Relaxed structures: NbN

The crystal structure of NbN was changed from WC type to NiAs type, P-62m, rocksalt or wurtzite. The composition was held, and the atoms and the lattice relaxed within each structure's symmetry.

NbN (P63/mmc), relaxed in PBE (GPAW):
{"group": "P6_3/mmc", "cell": {"a": 2.925, "c": 5.85}, "sites": [["N", "2c", "1/3", "2/3", 0.25], ["Nb", "2a", 0, 0, 0]]}
